Computed properties of MgPb3SnSe5 (R3m)

This crystal was derived from MgPb3SnS5 (R3m; itself made from PbS by substitution) by replacing S by Se.

How was it computed?
Structure relaxed by r2SCAN in a DFT program. Also run on that structure: r2SCAN+SOC. Relaxed separately: the hybrid HSE06 and PBEsol.

Computing times, on virtual CPUs of a shared AMD EPYC server
Method | k-points | One run
r2SCAN | 9×9×9 | 2.8 min on 2 CPUs
PBEsol | 9×9×9 | 3.1 min on 1 CPU
r2SCAN+SOC | 9×9×9 | 2.2 min on 8 CPUs
HSE06 | 9×9×9 | 1.8 min on 16 CPUs
One run is the wall time to compute the 10-atom cell from scratch, at fixed geometry with those k-points, plus any analysis of its bands, orbitals and charges, which differs between methods.

Where are the atoms?
The crystal is trigonal (R3m). Its primitive cell in fractional coordinates:
a, b, c = 4.239, 4.239, 17.687 Å; α, β, γ = 90°, 96.88°, 120°
Mg 0.6006 0.8003 0.4009
Se 0.5968 0.2984 0.8952
Se 0.798 0.899 0.697
Se 0.9889 0.4944 0.4833
Se 0.2127 0.1063 0.319
Se 0.4039 0.702 0.1059
Sn 0.1974 0.5987 0.796
Pb 0.0005 0.0002 0.0007
Pb 0.3943 0.1972 0.5915
Pb 0.807 0.4035 0.2105

Mg has 6 Se at 2.84 Å; Sn has 6 Se at 3.00 Å; Pb has 6 Se at 3.06 to 3.10 Å.

What does the calculation predict?
Property | r2SCAN | HSE06 | PBEsol | r2SCAN+SOC
Band gap (eV) | 0.37 | 0.50 | 0.00 | 0.08
Formation energy (eV/atom) | −0.751 | −0.693 | −0.640 | n/a
Volume per atom (Å³) | 27.26 | 27.17 | 26.40 | n/a
Harmonic-mean electron mass (m_e) | 0.238 | 0.226 | n/a | n/a
Harmonic-mean hole mass (m_e) | 0.15 | 0.15 | n/a | n/a
Highest TO phonon at Γ (cm⁻¹) | 233 | n/a | 228 | n/a

In r2SCAN the valence edge is mainly Se p.

What is known of its stability?
At 0 K, r2SCAN finds no imaginary vibration at the zone centre.